Computed properties of Pt2AgSe3 (P-3m1)

The starting structure is a calculated one, made by putting other elements into a structure from the Materials Project or the Crystallography Open Database and relaxing it with the learned potential PET-OMat.

Method
Our DFT code relaxed the cell in r2SCAN, with our DFT code's soft PAW datasets, plane waves to 500 eV, Gaussian smearing of 0.02 eV. A copy was also relaxed with the hybrid HSE06 (our DFT code), PBEsol (our DFT code) and the machine-learned potential PET-OMat-S+D3(BJ).

Computing times, on virtual CPUs of a shared AMD EPYC server
Method | k-points | One run
r2SCAN (our DFT code) | 4×4×5 | 56 s on 1 CPU
r2SCAN (VASP) | 4×4×5 | not given
PBEsol (our DFT code) | 4×4×5 | 27 s on 1 CPU
TPSS (VASP) | 4×4×5 | not given
B1WC (VASP) | 2×2×3 | not given
HSE06 (our DFT code) | 2×2×3 | 68 s on 1 CPU
G0W0@HSE06 (VASP) | 2×2×2 | not given
evGW0@r2SCAN (VASP) | 2×2×2 | not given
PET-OMat-S+D3(BJ) | n/a | under 1 s on 1 CPU
One run is the wall time to compute the 12-atom cell from scratch, at fixed geometry with those k-points, plus any analysis of its bands, orbitals and charges, which differs between methods. Semilocal runs correct the energies, forces and stresses of B1WC (VASP) and HSE06 (our DFT code) for a coarse k-mesh, and a single run's time leaves them out.

Spin-orbit coupling is left out of the properties listed below, though the crystal holds Pt. The HSE06 k-mesh is coarse, which can put its gap about 0.05 eV off.

Structure
{"space_group": "P-3m1 (No. 164)", "abc_angstrom": [7.42, 7.42, 5.25], "angles": [90, 90, 120], "sites": [["Se", "6i", 0.1729, 0.3457, 0.2394], ["Ag", "2d", 0.6667, 0.3333, 0.3497], ["Pt", "1a", 0, 0, 0], ["Pt", "3e", 0, 0.5, 0]]}

Properties
Band gap (eV): r2SCAN gives 0.29, HSE06 gives 0.69, PBEsol gives 0.00
Formation energy (eV/atom): r2SCAN gives −0.380, HSE06 gives −0.442, PBEsol gives −0.294, PET-OMat-S+D3(BJ) gives −0.278
Volume per atom (Å³): r2SCAN gives 20.86, HSE06 gives 21.11, PBEsol gives 19.91, PET-OMat-S+D3(BJ) gives 19.92
Bulk modulus (GPa): r2SCAN gives 63, PBEsol gives 69, PET-OMat-S+D3(BJ) gives 75
Harmonic-mean electron mass (m_e): HSE06 gives 0.244
Harmonic-mean hole mass (m_e): HSE06 gives 1.38
Shear modulus (GPa): r2SCAN gives 22, PBEsol gives 23, PET-OMat-S+D3(BJ) gives 25

Stability
At 0 K, PBEsol finds no imaginary vibration at the zone centre.